Relaxed structures: TiMn2

One point defect at a time was put into TiMn2: Ti vacancy; Mn vacancy; He interstitial. The perfect cell has 24 atoms. Its lattice was held, and the atoms relaxed.

A neutral Ti vacancy in TiMn2 (Fd-3m), 24-atom cell, spin-polarized, relaxed in r2SCAN (doubtful):
{"group": "P-43m", "cell": {"a": 6.798}, "sites": [["Mn", "4e", 0.1254, 0.1254, 0.8746], ["Mn", "12i", 0.1283, 0.3763, 0.6237], ["Ti", "3d", 0, 0, 0.5], ["Ti", "4e", 0.2545, 0.2545, 0.2545]]}

A neutral Ti vacancy in TiMn2 (Fd-3m), 24-atom cell, spin-polarized, relaxed in PBEsol:
{"group": "P-43m", "cell": {"a": 6.645}, "sites": [["Mn", "4e", 0.1231, 0.1231, 0.8769], ["Mn", "12i", 0.1277, 0.3755, 0.6245], ["Ti", "3d", 0, 0, 0.5], ["Ti", "4e", 0.26, 0.26, 0.26]]}

A neutral Mn vacancy in TiMn2 (Fd-3m), 24-atom cell, spin-polarized, relaxed in r2SCAN (doubtful):
{"group": "R-3m", "cell": {"a": 9.613, "c": 11.774}, "sites": [["Mn", "9e", 0, 0.5, 0], ["Mn", "18g", 0, 0.2483, 0.5], ["Mn", "18h", 0.0843, 0.1686, 0.1597], ["Ti", "6c", 0, 0, 0.3736], ["Ti", "18h", 0.0088, 0.5044, 0.3757]]}

A neutral Mn vacancy in TiMn2 (Fd-3m), 24-atom cell, spin-polarized, relaxed in PBEsol:
{"group": "R-3m", "cell": {"a": 9.397, "c": 11.509}, "sites": [["Mn", "9e", 0, 0.5, 0], ["Mn", "18g", 0, 0.2507, 0.5], ["Mn", "18h", 0.0804, 0.1608, 0.1603], ["Ti", "6c", 0, 0, 0.3739], ["Ti", "18h", 0.0016, 0.5008, 0.3762]]}

A neutral He interstitial in TiMn2 (Fd-3m), 24-atom cell, spin-polarized, relaxed in r2SCAN (doubtful):
25
Lattice="6.7975 0 0 0 6.7975 0 0 0 6.7975" pbc="T T T"
Ti 6.758 3.351 0.047
Ti 3.381 6.729 0.029
Mn 0.86 0.834 0.838
Mn 2.529 2.509 0.89
Mn 4.197 4.168 0.939
Mn 5.938 5.899 0.89
Ti 5.108 1.652 1.746
Ti 1.675 5.081 1.736
Mn 2.575 0.85 2.548
Mn 5.929 4.158 2.547
Mn 4.151 5.906 2.506
Mn 0.86 2.561 2.565
Ti 0.15 0.076 3.323
Ti 3.381 3.37 3.467
He 5.599 6.068 4.128
Mn 4.151 0.892 4.29
Mn 5.938 2.509 4.297
Mn 0.853 4.184 4.291
Mn 2.522 5.904 4.292
Ti 1.675 1.663 5.116
Ti 4.982 4.901 5.296
Mn 5.929 0.852 6.039
Mn 4.197 2.46 6.029
Mn 2.477 4.183 6.013
Mn 0.853 5.906 6.012

A neutral He interstitial in TiMn2 (Fd-3m), 24-atom cell, spin-polarized, relaxed in PBEsol:
25
Lattice="6.6448 0 0 0 6.6448 0 0 0 6.6448" pbc="T T T"
Ti 3.297 6.597 0.024
Ti 0.001 3.266 0.057
Mn 0.842 0.781 0.854
Mn 2.479 2.448 0.874
Mn 4.146 4.077 0.895
Mn 5.796 5.78 0.89
Ti 4.974 1.606 1.717
Ti 1.642 4.929 1.677
Mn 4.016 5.745 2.407
Mn 2.508 0.801 2.521
Mn 0.842 2.468 2.542
Mn 5.827 4.059 2.502
Ti 0.143 0.031 3.291
Ti 3.297 3.299 3.37
He 5.348 6.006 3.961
Mn 4.016 0.915 4.223
Mn 5.796 2.432 4.187
Mn 0.806 4.124 4.203
Mn 2.493 5.769 4.198
Ti 1.642 1.645 5.038
Ti 4.926 4.821 5.146
Mn 0.806 5.765 5.843
Mn 5.827 0.821 5.908
Mn 4.146 2.427 5.89
Mn 2.459 4.109 5.859
